Relaxed structures: GeSi2C3

In GeSi2C3, every Ge atom was replaced by Ti, Sn, Hf or Ta. Each began in the structure of GeSi2C3, and the atoms and the lattice relaxed within its symmetry.

GeSi2C3 (P3m1), unstable to distortion according to a learned potential, relaxed in r2SCAN+rVV10 (VASP):
{"group": "P3m1", "cell": {"a": 2.778, "c": 10.468}, "sites": [["C", "1b", "1/3", "2/3", 0.2849], ["C", "1b", "1/3", "2/3", 0.4309], ["C", "1c", "2/3", "1/3", 0.2352], ["Ge", "1a", 0, 0, 0.7414], ["Si", "1a", 0, 0, 0.5072], ["Si", "1c", "2/3", "1/3", 0.0505]]}

GeSi2C3 (P3m1), unstable to distortion according to a learned potential, relaxed in rev-vdW-DF2 (VASP):
{"group": "P3m1", "cell": {"a": 2.784, "c": 10.443}, "sites": [["C", "1b", "1/3", "2/3", 0.2836], ["C", "1b", "1/3", "2/3", 0.4294], ["C", "1c", "2/3", "1/3", 0.2339], ["Ge", "1a", 0, 0, 0.7461], ["Si", "1a", 0, 0, 0.5098], ["Si", "1c", "2/3", "1/3", 0.0472]]}

TiSi2C3 (P3m1), unstable to distortion according to a learned potential, relaxed in r2SCAN+rVV10 (VASP):
{"group": "P3m1", "cell": {"a": 2.782, "c": 9.477}, "sites": [["C", "1b", "1/3", "2/3", 0.2707], ["C", "1b", "1/3", "2/3", 0.4292], ["C", "1c", "2/3", "1/3", 0.2147], ["Si", "1a", 0, 0, 0.5234], ["Si", "1c", "2/3", "1/3", 0.0135], ["Ti", "1a", 0, 0, 0.7986]]}

TiSi2C3 (P3m1), unstable to distortion according to a learned potential, relaxed in rev-vdW-DF2 (VASP):
{"group": "P3m1", "cell": {"a": 2.783, "c": 9.518}, "sites": [["C", "1b", "1/3", "2/3", 0.2705], ["C", "1b", "1/3", "2/3", 0.4285], ["C", "1c", "2/3", "1/3", 0.2153], ["Si", "1a", 0, 0, 0.5241], ["Si", "1c", "2/3", "1/3", 0.0136], ["Ti", "1a", 0, 0, 0.7981]]}

SnSi2C3 (P3m1), unstable to distortion according to a learned potential, relaxed in r2SCAN+rVV10 (VASP):
{"group": "P3m1", "cell": {"a": 2.877, "c": 10.716}, "sites": [["C", "1b", "1/3", "2/3", 0.2853], ["C", "1b", "1/3", "2/3", 0.4294], ["C", "1c", "2/3", "1/3", 0.2361], ["Si", "1a", 0, 0, 0.4964], ["Si", "1c", "2/3", "1/3", 0.0569], ["Sn", "1a", 0, 0, 0.7458]]}

SnSi2C3 (P3m1), unstable to distortion according to a learned potential, relaxed in rev-vdW-DF2 (VASP):
{"group": "P3m1", "cell": {"a": 2.887, "c": 10.705}, "sites": [["C", "1b", "1/3", "2/3", 0.2847], ["C", "1b", "1/3", "2/3", 0.4286], ["C", "1c", "2/3", "1/3", 0.2356], ["Si", "1a", 0, 0, 0.4975], ["Si", "1c", "2/3", "1/3", 0.0551], ["Sn", "1a", 0, 0, 0.7485]]}

HfSi2C3 (P3m1), unstable to distortion according to a learned potential, relaxed in r2SCAN+rVV10 (VASP):
{"group": "P3m1", "cell": {"a": 2.868, "c": 9.696}, "sites": [["C", "1b", "1/3", "2/3", 0.2728], ["C", "1b", "1/3", "2/3", 0.429], ["C", "1c", "2/3", "1/3", 0.2176], ["Hf", "1a", 0, 0, 0.7983], ["Si", "1a", 0, 0, 0.51], ["Si", "1c", "2/3", "1/3", 0.0224]]}

HfSi2C3 (P3m1), unstable to distortion according to a learned potential, relaxed in rev-vdW-DF2 (VASP):
{"group": "P3m1", "cell": {"a": 2.87, "c": 9.744}, "sites": [["C", "1b", "1/3", "2/3", 0.2728], ["C", "1b", "1/3", "2/3", 0.4281], ["C", "1c", "2/3", "1/3", 0.2183], ["Hf", "1a", 0, 0, 0.7969], ["Si", "1a", 0, 0, 0.5113], ["Si", "1c", "2/3", "1/3", 0.0226]]}

TaSi2C3 (P3m1), relaxed in r2SCAN+rVV10 (VASP):
{"group": "P3m1", "cell": {"a": 2.819, "c": 9.546}, "sites": [["C", "1b", "1/3", "2/3", 0.2725], ["C", "1b", "1/3", "2/3", 0.4295], ["C", "1c", "2/3", "1/3", 0.2166], ["Si", "1a", 0, 0, 0.5209], ["Si", "1c", "2/3", "1/3", 0.0172], ["Ta", "1a", 0, 0, 0.7932]]}

TaSi2C3 (P3m1), relaxed in rev-vdW-DF2 (VASP):
{"group": "P3m1", "cell": {"a": 2.818, "c": 9.609}, "sites": [["C", "1b", "1/3", "2/3", 0.2723], ["C", "1b", "1/3", "2/3", 0.4285], ["C", "1c", "2/3", "1/3", 0.2174], ["Si", "1a", 0, 0, 0.522], ["Si", "1c", "2/3", "1/3", 0.0176], ["Ta", "1a", 0, 0, 0.7922]]}

TaSi2C3 (P3m1), held on the lattice of GeSi2C3, relaxed in r2SCAN+rVV10 (VASP):
{"group": "P3m1", "cell": {"a": 2.778, "c": 10.469}, "sites": [["C", "1b", "1/3", "2/3", 0.2774], ["C", "1b", "1/3", "2/3", 0.4252], ["C", "1c", "2/3", "1/3", 0.2269], ["Si", "1a", 0, 0, 0.5151], ["Si", "1c", "2/3", "1/3", 0.0282], ["Ta", "1a", 0, 0, 0.7772]]}

TaSi2C3 (P3m1), held on the lattice of GeSi2C3, relaxed in rev-vdW-DF2 (VASP):
{"group": "P3m1", "cell": {"a": 2.784, "c": 10.444}, "sites": [["C", "1b", "1/3", "2/3", 0.277], ["C", "1b", "1/3", "2/3", 0.4247], ["C", "1c", "2/3", "1/3", 0.2268], ["Si", "1a", 0, 0, 0.5167], ["Si", "1c", "2/3", "1/3", 0.0276], ["Ta", "1a", 0, 0, 0.7772]]}
